Relaxed structures: TiPt2

Films of TiPt2 with (010) faces were cut to different thicknesses. Each has the bulk's composition, and bare surfaces. The in-plane lattice was held at the bulk's, and all atoms relaxed.

TiPt2 (Immm), relaxed in PBEsol:
{"group": "Immm", "cell": {"a": 2.796, "b": 3.767, "c": 8.52}, "sites": [["Pt", "4i", 0, 0, 0.3386], ["Ti", "2a", 0, 0, 0]]}

The (010) surface of TiPt2 (Immm), 5.7 Å film, relaxed in r2SCAN:
9
Lattice="8.624 0 0 0 2.8381 0 0 0 16.7668" pbc="T T F"
Pt 1.4 1.419 6.553
Ti 4.312 1.419 6.647
Pt 7.224 1.419 6.553
Ti 0 0 8.383
Pt 2.959 0 8.383
Pt 5.665 0 8.383
Ti 4.312 1.419 10.119
Pt 1.4 1.419 10.213
Pt 7.224 1.419 10.213

The (010) surface of TiPt2 (Immm), 5.7 Å film, relaxed in PBEsol:
9
Lattice="8.5196 0 0 0 2.796 0 0 0 16.7668" pbc="T T F"
Pt 1.391 1.398 6.542
Pt 7.128 1.398 6.542
Ti 4.26 1.398 6.625
Ti 0 0 8.383
Pt 2.916 0 8.383
Pt 5.603 0 8.383
Ti 4.26 1.398 10.142
Pt 1.391 1.398 10.225
Pt 7.128 1.398 10.225

The (010) surface of TiPt2 (Immm), 7.5 Å film, relaxed in r2SCAN:
12
Lattice="8.624 0 0 0 2.8381 0 0 0 18.6502" pbc="T T F"
Pt 1.411 1.419 6.54
Pt 7.213 1.419 6.54
Ti 4.312 1.419 6.749
Ti 0 0 8.285
Pt 2.934 0 8.389
Pt 5.69 0 8.389
Pt 1.378 1.419 10.261
Pt 7.246 1.419 10.261
Ti 4.312 1.419 10.365
Ti 0 0 11.901
Pt 2.901 0 12.11
Pt 5.723 0 12.11

The (010) surface of TiPt2 (Immm), 7.5 Å film, relaxed in PBEsol:
12
Lattice="8.5196 0 0 0 2.796 0 0 0 18.6502" pbc="T T F"
Pt 1.406 1.398 6.517
Pt 7.114 1.398 6.517
Ti 4.26 1.398 6.696
Ti 0 0 8.292
Pt 2.892 0 8.396
Pt 5.628 0 8.396
Pt 1.368 1.398 10.254
Pt 7.152 1.398 10.254
Ti 4.26 1.398 10.358
Ti 0 0 11.955
Pt 2.854 0 12.133
Pt 5.666 0 12.133

The (010) surface of TiPt2 (Immm), 9.4 Å film, relaxed in r2SCAN:
15
Lattice="8.624 0 0 0 2.8381 0 0 0 20.5336" pbc="T T F"
Pt 1.393 1.419 6.555
Pt 7.231 1.419 6.555
Ti 4.312 1.419 6.723
Ti 0 0 8.327
Pt 2.931 0 8.393
Pt 5.693 0 8.393
Pt 1.373 1.419 10.267
Ti 4.312 1.419 10.267
Pt 7.251 1.419 10.267
Pt 2.931 0 12.14
Pt 5.693 0 12.14
Ti 0 0 12.207
Ti 4.312 1.419 13.81
Pt 1.393 1.419 13.978
Pt 7.231 1.419 13.978

The (010) surface of TiPt2 (Immm), 9.4 Å film, relaxed in PBEsol:
15
Lattice="8.5196 0 0 0 2.796 0 0 0 20.5336" pbc="T T F"
Pt 1.389 1.398 6.523
Pt 7.131 1.398 6.523
Ti 4.26 1.398 6.671
Ti 0 0 8.317
Pt 2.886 0 8.387
Pt 5.633 0 8.387
Pt 1.366 1.398 10.267
Ti 4.26 1.398 10.267
Pt 7.153 1.398 10.267
Pt 2.886 0 12.147
Pt 5.633 0 12.147
Ti 0 0 12.216
Ti 4.26 1.398 13.863
Pt 1.389 1.398 14.01
Pt 7.131 1.398 14.01

The (010) surface of TiPt2 (Immm), 11.3 Å film, relaxed in r2SCAN:
18
Lattice="8.624 0 0 0 2.8381 0 0 0 22.417" pbc="T T F"
Pt 1.405 1.419 6.559
Pt 7.219 1.419 6.559
Ti 4.312 1.419 6.738
Ti 0 0 8.326
Pt 2.934 0 8.403
Pt 5.69 0 8.403
Pt 1.381 1.419 10.27
Ti 4.312 1.419 10.306
Pt 7.243 1.419 10.27
Ti 0 0 12.111
Pt 2.931 0 12.147
Pt 5.693 0 12.147
Pt 1.378 1.419 14.014
Pt 7.246 1.419 14.014
Ti 4.312 1.419 14.091
Ti 0 0 15.679
Pt 2.907 0 15.858
Pt 5.717 0 15.858

The (010) surface of TiPt2 (Immm), 11.3 Å film, relaxed in PBEsol:
18
Lattice="8.5196 0 0 0 2.796 0 0 0 22.417" pbc="T T F"
Pt 1.398 1.398 6.523
Pt 7.122 1.398 6.523
Ti 4.26 1.398 6.676
Ti 0 0 8.315
Pt 2.891 0 8.388
Pt 5.629 0 8.388
Pt 1.374 1.398 10.262
Ti 4.26 1.398 10.292
Pt 7.146 1.398 10.262
Ti 0 0 12.125
Pt 2.886 0 12.155
Pt 5.634 0 12.155
Pt 1.369 1.398 14.029
Pt 7.151 1.398 14.029
Ti 4.26 1.398 14.102
Ti 0 0 15.741
Pt 2.862 0 15.894
Pt 5.657 0 15.894
